Relaxed structures: MgV5Ru6

The outermost plane of Ru on both faces of a (001) film of MgV5Ru6 was replaced by Fe, Ni or Os. The film has 24 atoms in its cell. They relaxed, at the in-plane lattice that an earlier step gave it.

A (001) film of MgV5Ru6, about 13 Å thick ({110} on the underlying cubic axes), relaxed in PBEsol:
24
Lattice="5.9687 0 0 0 4.2187 0 0 0 23.5928" pbc="T T F"
V 0 0 6.455
V 2.984 0 6.587
Ru 1.442 2.109 6.608
Ru 4.526 2.109 6.608
V 0 2.109 8.535
Ru 1.449 0 8.627
Ru 4.519 0 8.627
Mg 2.984 2.109 8.666
V 0 0 10.732
V 2.984 0 10.726
Ru 1.467 2.109 10.794
Ru 4.502 2.109 10.794
Ru 1.518 0 12.798
Ru 4.451 0 12.798
V 0 2.109 12.866
V 2.984 2.109 12.86
Mg 0 0 14.926
Ru 1.535 2.109 14.965
Ru 4.434 2.109 14.965
V 2.984 0 15.058
Ru 1.542 0 16.985
Ru 4.427 0 16.985
V 0 2.109 17.005
V 2.984 2.109 17.138

A (001) film of MgV5Ru6, about 13 Å thick ({110} on the underlying cubic axes), with Fe for the outermost Ru, spin-polarized, relaxed in PBEsol (doubtful):
24
Lattice="5.9687 0 0 0 4.2187 0 0 0 23.683" pbc="T T F"
V 0 0 6.59
V 2.984 0 6.676
Fe 1.335 2.109 6.72
Fe 4.634 2.109 6.72
V 0 2.109 8.595
Ru 1.452 0 8.671
Ru 4.517 0 8.671
Mg 2.984 2.109 8.666
V 0 0 10.794
V 2.984 0 10.782
Ru 1.472 2.109 10.833
Ru 4.496 2.109 10.833
Ru 1.512 0 12.85
Ru 4.456 0 12.85
V 0 2.109 12.901
V 2.984 2.109 12.889
Mg 0 0 15.017
Ru 1.533 2.109 15.012
Ru 4.436 2.109 15.012
V 2.984 0 15.088
Fe 1.649 0 16.963
Fe 4.319 0 16.963
V 0 2.109 17.007
V 2.984 2.109 17.093

A (001) film of MgV5Ru6, about 13 Å thick ({110} on the underlying cubic axes), with Ni for the outermost Ru, spin-polarized, relaxed in PBEsol:
24
Lattice="5.9687 0 0 0 4.2187 0 0 0 23.683" pbc="T T F"
V 0 0 6.623
V 2.984 0 6.633
Ni 1.295 2.109 6.776
Ni 4.673 2.109 6.776
Mg 2.984 2.109 8.611
Ru 1.443 0 8.654
Ru 4.525 0 8.654
V 0 2.109 8.727
V 0 0 10.784
V 2.984 0 10.786
Ru 1.486 2.109 10.829
Ru 4.483 2.109 10.829
Ru 1.499 0 12.854
Ru 4.47 0 12.854
V 0 2.109 12.897
V 2.984 2.109 12.899
V 2.984 0 14.956
Ru 1.541 2.109 15.029
Ru 4.428 2.109 15.029
Mg 0 0 15.072
Ni 1.689 0 16.907
Ni 4.28 0 16.907
V 0 2.109 17.05
V 2.984 2.109 17.06

A (001) film of MgV5Ru6, about 13 Å thick ({110} on the underlying cubic axes), with Os for the outermost Ru, relaxed in PBEsol:
24
Lattice="5.9687 0 0 0 4.2187 0 0 0 23.683" pbc="T T F"
V 0 0 6.445
V 2.984 0 6.594
Os 1.45 2.109 6.637
Os 4.519 2.109 6.637
V 0 2.109 8.574
Ru 1.447 0 8.674
Ru 4.522 0 8.674
Mg 2.984 2.109 8.726
V 0 0 10.774
V 2.984 0 10.766
Ru 1.466 2.109 10.845
Ru 4.503 2.109 10.845
Ru 1.518 0 12.838
Ru 4.45 0 12.838
V 0 2.109 12.917
V 2.984 2.109 12.909
Mg 0 0 14.957
Ru 1.537 2.109 15.009
Ru 4.431 2.109 15.009
V 2.984 0 15.109
Os 1.535 0 17.047
Os 4.434 0 17.047
V 0 2.109 17.089
V 2.984 2.109 17.238
